Relaxed structures: Mg3Cd3Se4Te2

In Mg3Cd3Se4Te2, one Se atom in 16 (site 1 of 4) was replaced by P or Bi. All runs used one cell of 48 atoms, in which the atoms and the lattice relaxed.

P substituting for Se (site 1 of 4) in Mg3Cd3Se4Te2 (P3m1), 1 in 16, spin-polarized, relaxed in r2SCAN:
{"group": "P3m1", "cell": {"a": 8.721, "c": 21.573}, "sites": [["Cd", "1b", "1/3", "2/3", 0.1749], ["Cd", "1b", "1/3", "2/3", 0.6685], ["Cd", "1c", "2/3", "1/3", 0.9844], ["Cd", "3d", 0.1659, 0.3318, 0.9859], ["Cd", "3d", 0.3114, 0.1557, 0.1759], ["Cd", "3d", 0.3334, 0.1667, 0.6681], ["Mg", "1a", 0, 0, 0.3295], ["Mg", "1a", 0, 0, 0.8287], ["Mg", "1c", "2/3", "1/3", 0.5101], ["Mg", "3d", 0.0005, 0.5003, 0.8287], ["Mg", "3d", 0.0006, 0.5003, 0.3293], ["Mg", "3d", 0.1669, 0.3339, 0.5108], ["P", "1a", 0, 0, 0.2146], ["Se", "1a", 0, 0, 0.7095], ["Se", "1b", "1/3", "2/3", 0.5457], ["Se", "1c", "2/3", "1/3", 0.8622], ["Se", "3d", 0.1666, 0.3333, 0.8632], ["Se", "3d", 0.3335, 0.1668, 0.5451], ["Se", "3d", 0.5, 0.0001, 0.7097], ["Se", "3d", 0.5018, 0.0036, 0.2103], ["Te", "1b", "1/3", "2/3", 0.0409], ["Te", "1c", "2/3", "1/3", 0.3804], ["Te", "3d", 0.1672, 0.3344, 0.3816], ["Te", "3d", 0.3352, 0.1676, 0.0415]]}

P substituting for Se (site 1 of 4) in Mg3Cd3Se4Te2 (P3m1), 1 in 16, spin-polarized, relaxed in PBEsol:
{"group": "P3m1", "cell": {"a": 8.668, "c": 21.427}, "sites": [["Cd", "1b", "1/3", "2/3", 0.1742], ["Cd", "1b", "1/3", "2/3", 0.6692], ["Cd", "1c", "2/3", "1/3", 0.9847], ["Cd", "3d", 0.1658, 0.3317, 0.9864], ["Cd", "3d", 0.3113, 0.1556, 0.175], ["Cd", "3d", 0.3335, 0.1667, 0.6687], ["Mg", "1a", 0, 0, 0.3286], ["Mg", "1a", 0, 0, 0.8293], ["Mg", "1c", "2/3", "1/3", 0.5106], ["Mg", "3d", 0.0007, 0.5003, 0.8293], ["Mg", "3d", 0.0008, 0.5004, 0.3281], ["Mg", "3d", 0.167, 0.334, 0.5115], ["P", "1a", 0, 0, 0.2134], ["Se", "1a", 0, 0, 0.7094], ["Se", "1b", "1/3", "2/3", 0.5465], ["Se", "1c", "2/3", "1/3", 0.8628], ["Se", "3d", 0.1666, 0.3333, 0.864], ["Se", "3d", 0.3336, 0.1668, 0.5458], ["Se", "3d", 0.5001, 0.0001, 0.7095], ["Se", "3d", 0.502, 0.004, 0.2085], ["Te", "1b", "1/3", "2/3", 0.0408], ["Te", "1c", "2/3", "1/3", 0.3805], ["Te", "3d", 0.1673, 0.3346, 0.3818], ["Te", "3d", 0.3354, 0.1677, 0.0414]]}

P substituting for Se (site 1 of 4) in Mg3Cd3Se4Te2 (P3m1), 1 in 16, spin-polarized, relaxed in r2SCAN+D3(BJ):
{"group": "P3m1", "cell": {"a": 8.669, "c": 21.448}, "sites": [["Cd", "1b", "1/3", "2/3", 0.175], ["Cd", "1b", "1/3", "2/3", 0.6685], ["Cd", "1c", "2/3", "1/3", 0.9842], ["Cd", "3d", 0.1659, 0.3318, 0.9858], ["Cd", "3d", 0.3114, 0.1557, 0.1758], ["Cd", "3d", 0.3334, 0.1667, 0.6681], ["Mg", "1a", 0, 0, 0.3298], ["Mg", "1a", 0, 0, 0.8288], ["Mg", "1c", "2/3", "1/3", 0.5101], ["Mg", "3d", 0.0005, 0.5003, 0.3293], ["Mg", "3d", 0.0006, 0.5003, 0.8288], ["Mg", "3d", 0.167, 0.3339, 0.5109], ["P", "1a", 0, 0, 0.2149], ["Se", "1a", 0, 0, 0.7096], ["Se", "1b", "1/3", "2/3", 0.5456], ["Se", "1c", "2/3", "1/3", 0.862], ["Se", "3d", 0.1666, 0.3333, 0.863], ["Se", "3d", 0.3335, 0.1668, 0.545], ["Se", "3d", 0.5001, 0.0001, 0.7097], ["Se", "3d", 0.502, 0.004, 0.2102], ["Te", "1b", "1/3", "2/3", 0.0412], ["Te", "1c", "2/3", "1/3", 0.3805], ["Te", "3d", 0.1673, 0.3347, 0.3817], ["Te", "3d", 0.3353, 0.1677, 0.0417]]}

Bi substituting for Se (site 1 of 4) in Mg3Cd3Se4Te2 (P3m1), 1 in 16, spin-polarized, relaxed in r2SCAN:
{"group": "P3m1", "cell": {"a": 8.774, "c": 21.675}, "sites": [["Bi", "1a", 0, 0, 0.2206], ["Cd", "1b", "1/3", "2/3", 0.171], ["Cd", "1b", "1/3", "2/3", 0.6711], ["Cd", "1c", "2/3", "1/3", 0.9796], ["Cd", "3d", 0.1675, 0.335, 0.9849], ["Cd", "3d", 0.3333, 0.1667, 0.669], ["Cd", "3d", 0.34, 0.17, 0.166], ["Mg", "1a", 0, 0, 0.3506], ["Mg", "1a", 0, 0, 0.8286], ["Mg", "1c", "2/3", "1/3", 0.5113], ["Mg", "3d", 0.0014, 0.5007, 0.8281], ["Mg", "3d", 0.1682, 0.3364, 0.5142], ["Mg", "3d", 0.5008, 0.0015, 0.3308], ["Se", "1a", 0, 0, 0.7095], ["Se", "1b", "1/3", "2/3", 0.549], ["Se", "1c", "2/3", "1/3", 0.8584], ["Se", "3d", 0.1669, 0.3337, 0.8621], ["Se", "3d", 0.3337, 0.1669, 0.5461], ["Se", "3d", 0.5002, 0.0004, 0.2111], ["Se", "3d", 0.5003, 0.0006, 0.7095], ["Te", "1b", "1/3", "2/3", 0.0396], ["Te", "1c", "2/3", "1/3", 0.3812], ["Te", "3d", 0.1723, 0.3446, 0.3855], ["Te", "3d", 0.3375, 0.1688, 0.0357]]}

Bi substituting for Se (site 1 of 4) in Mg3Cd3Se4Te2 (P3m1), 1 in 16, spin-polarized, relaxed in PBEsol:
{"group": "P3m1", "cell": {"a": 8.723, "c": 21.519}, "sites": [["Bi", "1a", 0, 0, 0.2216], ["Cd", "1b", "1/3", "2/3", 0.1702], ["Cd", "1b", "1/3", "2/3", 0.6719], ["Cd", "1c", "2/3", "1/3", 0.9799], ["Cd", "3d", 0.1673, 0.3345, 0.9852], ["Cd", "3d", 0.3334, 0.1667, 0.6693], ["Cd", "3d", 0.3374, 0.1687, 0.1658], ["Mg", "1a", 0, 0, 0.3523], ["Mg", "1a", 0, 0, 0.829], ["Mg", "1c", "2/3", "1/3", 0.5115], ["Mg", "3d", 0.0015, 0.5008, 0.8287], ["Mg", "3d", 0.1684, 0.3368, 0.5147], ["Mg", "3d", 0.5011, 0.0021, 0.3293], ["Se", "1a", 0, 0, 0.7091], ["Se", "1b", "1/3", "2/3", 0.55], ["Se", "1c", "2/3", "1/3", 0.8589], ["Se", "3d", 0.1668, 0.3335, 0.8628], ["Se", "3d", 0.3337, 0.1669, 0.5465], ["Se", "3d", 0.5003, 0.0006, 0.209], ["Se", "3d", 0.5005, 0.0009, 0.7093], ["Te", "1b", "1/3", "2/3", 0.039], ["Te", "1c", "2/3", "1/3", 0.3811], ["Te", "3d", 0.1736, 0.3471, 0.3856], ["Te", "3d", 0.3376, 0.1688, 0.0357]]}

Bi substituting for Se (site 1 of 4) in Mg3Cd3Se4Te2 (P3m1), 1 in 16, spin-polarized, relaxed in r2SCAN+D3(BJ):
{"group": "P3m1", "cell": {"a": 8.722, "c": 21.554}, "sites": [["Bi", "1a", 0, 0, 0.2215], ["Cd", "1b", "1/3", "2/3", 0.1713], ["Cd", "1b", "1/3", "2/3", 0.6713], ["Cd", "1c", "2/3", "1/3", 0.9793], ["Cd", "3d", 0.1676, 0.3352, 0.9846], ["Cd", "3d", 0.3333, 0.1666, 0.6689], ["Cd", "3d", 0.3392, 0.1696, 0.166], ["Mg", "1a", 0, 0, 0.3514], ["Mg", "1a", 0, 0, 0.8287], ["Mg", "1c", "2/3", "1/3", 0.5113], ["Mg", "3d", 0.0014, 0.5007, 0.8282], ["Mg", "3d", 0.1683, 0.3366, 0.5143], ["Mg", "3d", 0.5009, 0.0018, 0.3306], ["Se", "1a", 0, 0, 0.7096], ["Se", "1b", "1/3", "2/3", 0.5491], ["Se", "1c", "2/3", "1/3", 0.8581], ["Se", "3d", 0.1669, 0.3337, 0.8619], ["Se", "3d", 0.3337, 0.1669, 0.5459], ["Se", "3d", 0.5004, 0.0007, 0.211], ["Se", "3d", 0.5004, 0.0008, 0.7095], ["Te", "1b", "1/3", "2/3", 0.0399], ["Te", "1c", "2/3", "1/3", 0.3814], ["Te", "3d", 0.1727, 0.3453, 0.3857], ["Te", "3d", 0.3375, 0.1688, 0.0358]]}
